Cubic Hf6ZrTiN8 from first principles

Hf6ZrTiN8 was derived from HfN (Fm-3m) by replacing 25% of the Hf by Zr in an ordered pattern, then replacing 50% of the Zr by Ti in an ordered pattern.

VASP relaxed the cell in PBE, with PBE PAW potentials (N, Ti_sv, Zr_sv, Hf_pv), a 520 eV cutoff, Gaussian smearing of 0.1 eV. A copy was also relaxed with the machine-learned potential PET-OMat-S.

Computing times, on virtual CPUs of a shared server
Method | k-points | One run
PBE (VASP) | 6×6×6 | 4.6 min on 2 CPUs
SCAN (VASP) | 6×6×6 | 8.8 min on 2 CPUs
PET-OMat-S | n/a | under 1 s on 1 CPU
One run is the wall time to compute the 16-atom cell from scratch, at fixed geometry with those k-points, plus any analysis of its bands, orbitals and charges, which differs between methods.

The density of states is a broadened average over interpolated bands, and can be 20% or more from the value at the Fermi level itself.

Property | Method and value
Formation energy (eV/atom) | PBE gives −1.751, PET-OMat-S gives −1.799
Volume per atom (Å³) | PBE gives 11.48, PET-OMat-S gives 11.48
Bulk modulus (GPa) | PET-OMat-S gives 252
Density of states within 0.4 eV of E_F (states/eV per atom) | PBE gives 0.33

It has no band gap in PBE, and the states at the Fermi level are mainly Hf d and Ti d.

At 0 K, PET-OMat-S finds no imaginary vibration at the zone centre.

The crystal is cubic (Fm-3m). Its primitive cell in POSCAR format:
Hf6ZrTiN8
1.0
0 -4.5121 -4.5121
-4.5121 4.5121 0
4.5121 0 -4.5121
N Ti Zr Hf
8 1 1 6
Direct
0.25 0.75 0.25
0.75 0.25 0.75
0.7553 0.7553 0.7553
0.2447 0.2447 0.2447
0.7553 0.7553 0.2447
0.2447 0.2447 0.7553
0.7553 0.2447 0.2447
0.2447 0.7553 0.7553
0 0 0
0.5 0.5 0.5
0.5 0 0.5
0 0.5 0
0.5 0 0
0 0.5 0.5
0.5 0.5 0
0 0 0.5